Relaxed structures: LuIr

Biaxial strain was applied to LuIr in the (001) plane. Positive strain is tensile. The atoms and the rest of the lattice relaxed, so that the only stress is the imposed one.

LuIr (Pm-3m), relaxed in MS2 (GPAW):
{"group": "Pm-3m", "cell": {"a": 3.307}, "sites": [["Ir", "1a", 0, 0, 0], ["Lu", "1b", 0.5, 0.5, 0.5]]}

LuIr (Pm-3m), -0.5% biaxial strain in the (001) plane, relaxed in r2SCAN (VASP):
{"group": "P4/mmm", "cell": {"a": 3.326, "c": 3.356}, "sites": [["Ir", "1a", 0, 0, 0], ["Lu", "1d", 0.5, 0.5, 0.5]]}

LuIr (Pm-3m), -0.5% biaxial strain in the (001) plane, relaxed in PBEsol (GPAW):
{"group": "P4/mmm", "cell": {"a": 3.298, "c": 3.331}, "sites": [["Ir", "1a", 0, 0, 0], ["Lu", "1d", 0.5, 0.5, 0.5]]}

LuIr (Pm-3m), +0.5% biaxial strain in the (001) plane, relaxed in r2SCAN (VASP):
{"group": "P4/mmm", "cell": {"a": 3.359, "c": 3.329}, "sites": [["Ir", "1a", 0, 0, 0], ["Lu", "1d", 0.5, 0.5, 0.5]]}

LuIr (Pm-3m), +0.5% biaxial strain in the (001) plane, relaxed in PBEsol (GPAW):
{"group": "P4/mmm", "cell": {"a": 3.331, "c": 3.298}, "sites": [["Ir", "1a", 0, 0, 0], ["Lu", "1d", 0.5, 0.5, 0.5]]}

LuIr (Pm-3m), +1% biaxial strain in the (001) plane, relaxed in r2SCAN (VASP):
{"group": "P4/mmm", "cell": {"a": 3.376, "c": 3.316}, "sites": [["Ir", "1a", 0, 0, 0], ["Lu", "1d", 0.5, 0.5, 0.5]]}

LuIr (Pm-3m), +1% biaxial strain in the (001) plane, relaxed in PBEsol (GPAW):
{"group": "P4/mmm", "cell": {"a": 3.347, "c": 3.283}, "sites": [["Ir", "1a", 0, 0, 0], ["Lu", "1d", 0.5, 0.5, 0.5]]}

LuIr (Pm-3m), +1% biaxial strain in the (001) plane, relaxed in MS2 (GPAW):
{"group": "P4/mmm", "cell": {"a": 3.34, "c": 3.275}, "sites": [["Ir", "1a", 0, 0, 0], ["Lu", "1d", 0.5, 0.5, 0.5]]}

LuIr (Pm-3m), +1% biaxial strain in the (001) plane, other dimensions held, relaxed in r2SCAN (VASP):
{"group": "P4/mmm", "cell": {"a": 3.376, "c": 3.342}, "sites": [["Ir", "1a", 0, 0, 0], ["Lu", "1d", 0.5, 0.5, 0.5]]}

LuIr (Pm-3m), +1% biaxial strain in the (001) plane, other dimensions held, relaxed in PBEsol (GPAW):
{"group": "P4/mmm", "cell": {"a": 3.347, "c": 3.314}, "sites": [["Ir", "1a", 0, 0, 0], ["Lu", "1d", 0.5, 0.5, 0.5]]}
